Relaxed structures: TaPd7

Biaxial strain was applied to TaPd7 in the (110) plane. Positive strain is tensile. The atoms and the rest of the lattice relaxed, so that the only stress is the imposed one.

TaPd7 (I4/mmm), -1.5% biaxial strain in the (110) plane, relaxed in r2SCAN (VASP):
{"group": "Fmmm", "cell": {"a": 5.512, "b": 5.674, "c": 15.264}, "sites": [["Pd", "4b", 0, 0, 0.5], ["Pd", "8i", 0, 0, 0.2515], ["Pd", "16j", 0.25, 0.25, 0.1213], ["Ta", "4a", 0, 0, 0]]}

TaPd7 (I4/mmm), -1.5% biaxial strain in the (110) plane, relaxed in PBEsol (Quantum ESPRESSO):
{"group": "Fmmm", "cell": {"a": 5.464, "b": 5.624, "c": 15.165}, "sites": [["Pd", "4b", 0, 0, 0.5], ["Pd", "8i", 0, 0, 0.2514], ["Pd", "16j", 0.25, 0.25, 0.1219], ["Ta", "4a", 0, 0, 0]]}

TaPd7 (I4/mmm), +1.5% biaxial strain in the (110) plane, relaxed in r2SCAN (VASP):
{"group": "Fmmm", "cell": {"a": 5.531, "b": 5.679, "c": 15.729}, "sites": [["Pd", "4b", 0, 0, 0.5], ["Pd", "8i", 0, 0, 0.2521], ["Pd", "16j", 0.25, 0.25, 0.1203], ["Ta", "4a", 0, 0, 0]]}

TaPd7 (I4/mmm), +1.5% biaxial strain in the (110) plane, relaxed in PBEsol (Quantum ESPRESSO):
{"group": "Fmmm", "cell": {"a": 5.484, "b": 5.63, "c": 15.627}, "sites": [["Pd", "4b", 0, 0, 0.5], ["Pd", "8i", 0, 0, 0.2519], ["Pd", "16j", 0.25, 0.25, 0.1211], ["Ta", "4a", 0, 0, 0]]}

TaPd7 (I4/mmm), +3% biaxial strain in the (110) plane, relaxed in r2SCAN (VASP):
{"group": "Fmmm", "cell": {"a": 5.477, "b": 5.763, "c": 15.962}, "sites": [["Pd", "4b", 0, 0, 0.5], ["Pd", "8i", 0, 0, 0.2527], ["Pd", "16j", 0.25, 0.25, 0.1197], ["Ta", "4a", 0, 0, 0]]}

TaPd7 (I4/mmm), +3% biaxial strain in the (110) plane, relaxed in PBEsol (Quantum ESPRESSO):
{"group": "Fmmm", "cell": {"a": 5.432, "b": 5.713, "c": 15.858}, "sites": [["Pd", "4b", 0, 0, 0.5], ["Pd", "8i", 0, 0, 0.2525], ["Pd", "16j", 0.25, 0.25, 0.1206], ["Ta", "4a", 0, 0, 0]]}

TaPd7 (I4/mmm), +3% biaxial strain in the (110) plane, other dimensions held, relaxed in r2SCAN (VASP):
{"group": "Fmmm", "cell": {"a": 5.595, "b": 5.763, "c": 15.962}, "sites": [["Pd", "4b", 0, 0, 0.5], ["Pd", "8i", 0, 0, 0.2526], ["Pd", "16j", 0.25, 0.25, 0.1191], ["Ta", "4a", 0, 0, 0]]}

TaPd7 (I4/mmm), +3% biaxial strain in the (110) plane, other dimensions held, relaxed in PBEsol (Quantum ESPRESSO):
{"group": "Fmmm", "cell": {"a": 5.547, "b": 5.713, "c": 15.858}, "sites": [["Pd", "4b", 0, 0, 0.5], ["Pd", "8i", 0, 0, 0.2523], ["Pd", "16j", 0.25, 0.25, 0.1201], ["Ta", "4a", 0, 0, 0]]}
